Relaxed structures: GdMnSi

In GdMnSi, one Si atom in 8 was replaced by Ge, As or Sb. All runs used one cell of 24 atoms, in which the atoms and the lattice relaxed.

GdMnSi (P4/nmm), spin-polarized, relaxed in r2SCAN:
{"group": "P4/nmm", "origin": 2, "cell": {"a": 3.925, "c": 7.285}, "sites": [["Gd", "2c", 0.25, 0.25, 0.3422], ["Mn", "2a", 0.25, 0.75, 0], ["Si", "2c", 0.25, 0.25, 0.8005]]}

Ge substituting for Si in GdMnSi (P4/nmm), 1 in 8, spin-polarized, relaxed in PBEsol:
{"group": "I4mm", "cell": {"a": 7.821, "c": 14.128}, "sites": [["Gd", "2a", 0, 0, 0.1633], ["Gd", "2a", 0, 0, 0.6648], ["Gd", "4b", 0, 0.5, 0.1645], ["Gd", "8c", 0.247, 0.247, 0.8353], ["Ge", "2a", 0, 0, 0.394], ["Mn", "8d", 0, 0.2501, 0.5004], ["Mn", "8d", 0, 0.251, 0.0008], ["Si", "2a", 0, 0, 0.905], ["Si", "4b", 0, 0.5, 0.4023], ["Si", "8c", 0.2497, 0.2497, 0.5984]]}

As substituting for Si in GdMnSi (P4/nmm), 1 in 8, spin-polarized, relaxed in PBEsol:
{"group": "I4mm", "cell": {"a": 7.791, "c": 14.18}, "sites": [["As", "2a", 0, 0, 0.3936], ["Gd", "2a", 0, 0, 0.1637], ["Gd", "2a", 0, 0, 0.6663], ["Gd", "4b", 0, 0.5, 0.1654], ["Gd", "8c", 0.2462, 0.2462, 0.8349], ["Mn", "8d", 0, 0.2488, 0.4998], ["Mn", "8d", 0, 0.2521, 0.0009], ["Si", "2a", 0, 0, 0.9057], ["Si", "4b", 0, 0.5, 0.4017], ["Si", "8c", 0.2494, 0.2494, 0.5985]]}

As substituting for Si in GdMnSi (P4/nmm), 1 in 8, spin-polarized, relaxed in r2SCAN:
{"group": "I4mm", "cell": {"a": 8.116, "c": 14.465}, "sites": [["As", "2a", 0, 0, 0.3854], ["Gd", "2a", 0, 0, 0.1692], ["Gd", "2a", 0, 0, 0.6754], ["Gd", "4b", 0, 0.5, 0.1733], ["Gd", "8c", 0.2484, 0.2484, 0.8266], ["Mn", "8d", 0, 0.2505, 0.5018], ["Mn", "8d", 0, 0.2521, 0.9998], ["Si", "2a", 0, 0, 0.8966], ["Si", "4b", 0, 0.5, 0.3935], ["Si", "8c", 0.2498, 0.2498, 0.6066]]}

Sb substituting for Si in GdMnSi (P4/nmm), 1 in 8, spin-polarized, relaxed in PBEsol:
{"group": "I4mm", "cell": {"a": 7.854, "c": 14.272}, "sites": [["Gd", "2a", 0, 0, 0.1587], ["Gd", "2a", 0, 0, 0.6609], ["Gd", "4b", 0, 0.5, 0.166], ["Gd", "8c", 0.2358, 0.2358, 0.8343], ["Mn", "8d", 0, 0.2544, 0.5014], ["Mn", "8d", 0, 0.2566, 0.0025], ["Sb", "2a", 0, 0, 0.3836], ["Si", "2a", 0, 0, 0.9165], ["Si", "4b", 0, 0.5, 0.4007], ["Si", "8c", 0.2495, 0.2495, 0.5986]]}

Sb substituting for Si in GdMnSi (P4/nmm), 1 in 8, spin-polarized, relaxed in r2SCAN:
{"group": "I4mm", "cell": {"a": 8.183, "c": 14.565}, "sites": [["Gd", "2a", 0, 0, 0.1637], ["Gd", "2a", 0, 0, 0.6744], ["Gd", "4b", 0, 0.5, 0.1738], ["Gd", "8c", 0.2415, 0.2415, 0.826], ["Mn", "8d", 0, 0.2557, 0.0003], ["Mn", "8d", 0, 0.2593, 0.5035], ["Sb", "2a", 0, 0, 0.3832], ["Si", "2a", 0, 0, 0.9023], ["Si", "4b", 0, 0.5, 0.3906], ["Si", "8c", 0.25, 0.25, 0.607]]}
